Relaxed structures: Hf2CN

Films of Hf2CN with (11-20) faces were cut to different thicknesses. Each has the bulk's composition, and bare surfaces. Indices refer to the conventional cell of the ordered crystal (R-3m). On the cubic axes of the simpler crystal in which C and N aren't told apart, (11-20) is of the type {110}. The in-plane lattice was held at the bulk's, and all atoms relaxed.

Hf2CN (R-3m), relaxed in PBEsol (VASP):
{"group": "R-3m", "cell": {"a": 3.219, "c": 15.767}, "sites": [["C", "3a", 0, 0, 0], ["Hf", "6c", 0, 0, 0.251], ["N", "3b", 0, 0, 0.5]]}

The (11-20) surface of Hf2CN (R-3m), 4.8 Å film, relaxed in PBEsol (VASP):
12
Lattice="5.575 0.0002 0 -1.8583 5.2558 0 0 0 16.2186" pbc="T T F"
C -0.929 2.628 6.462
N 2.787 0 6.64
Hf 0.989 1.283 6.608
Hf 2.728 3.973 6.608
C 0 0 8.109
Hf 3.739 1.337 8.109
N 1.858 2.628 8.109
Hf -0.022 3.919 8.109
N 2.787 0 9.579
Hf 0.989 1.283 9.61
Hf 2.728 3.973 9.61
C -0.929 2.628 9.757

The (11-20) surface of Hf2CN (R-3m), 6.4 Å film, relaxed in PBEsol (VASP):
16
Lattice="5.575 0.0002 0 -1.8583 5.2558 0 0 0 17.8279" pbc="T T F"
C -0.929 2.628 6.515
N 2.787 0 6.649
Hf 0.975 1.306 6.653
Hf 2.741 3.95 6.653
C 0 0 8.036
Hf 3.735 1.326 8.013
N 1.858 2.628 8.049
Hf -0.019 3.93 8.013
N 2.787 0 9.779
Hf 0.91 1.302 9.815
C -0.929 2.628 9.791
Hf 2.806 3.954 9.815
Hf 3.67 1.322 11.175
N 1.858 2.628 11.179
Hf 0.046 3.934 11.175
C 0 0 11.313

The (11-20) surface of Hf2CN (R-3m), 8.0 Å film, relaxed in PBEsol (VASP):
20
Lattice="5.575 0.0002 0 -1.8583 5.2558 0 0 0 19.4372" pbc="T T F"
C -0.929 2.628 6.5
Hf 0.975 1.298 6.637
Hf 2.741 3.958 6.637
N 2.787 0 6.66
C 0 0 8.059
Hf 3.738 1.332 8.056
N 1.858 2.628 8.056
Hf -0.021 3.924 8.056
N 2.787 0 9.719
Hf 0.92 1.312 9.719
C -0.929 2.628 9.719
Hf 2.796 3.944 9.719
C 0 0 11.378
Hf 3.738 1.332 11.381
N 1.858 2.628 11.381
Hf -0.021 3.924 11.381
N 2.787 0 12.778
Hf 0.975 1.298 12.8
Hf 2.741 3.958 12.8
C -0.929 2.628 12.937

The (11-20) surface of Hf2CN (R-3m), 9.7 Å film, relaxed in PBEsol (VASP):
24
Lattice="5.575 0.0002 0 -1.8583 5.2558 0 0 0 21.0465" pbc="T T F"
C -0.929 2.628 6.502
Hf 0.975 1.301 6.612
Hf 2.741 3.955 6.612
N 2.787 0 6.663
Hf 3.739 1.335 8.046
Hf -0.022 3.921 8.046
C 0 0 8.062
N 1.858 2.628 8.059
N 2.787 0 9.732
Hf 0.917 1.307 9.734
C -0.929 2.628 9.726
Hf 2.799 3.949 9.734
C 0 0 11.321
Hf 3.728 1.321 11.313
N 1.858 2.628 11.315
Hf -0.012 3.935 11.313
N 2.787 0 12.987
Hf 0.907 1.293 13.001
C -0.929 2.628 12.985
Hf 2.81 3.963 13.001
Hf 3.671 1.327 14.434
N 1.858 2.628 14.384
Hf 0.046 3.929 14.434
C 0 0 14.545
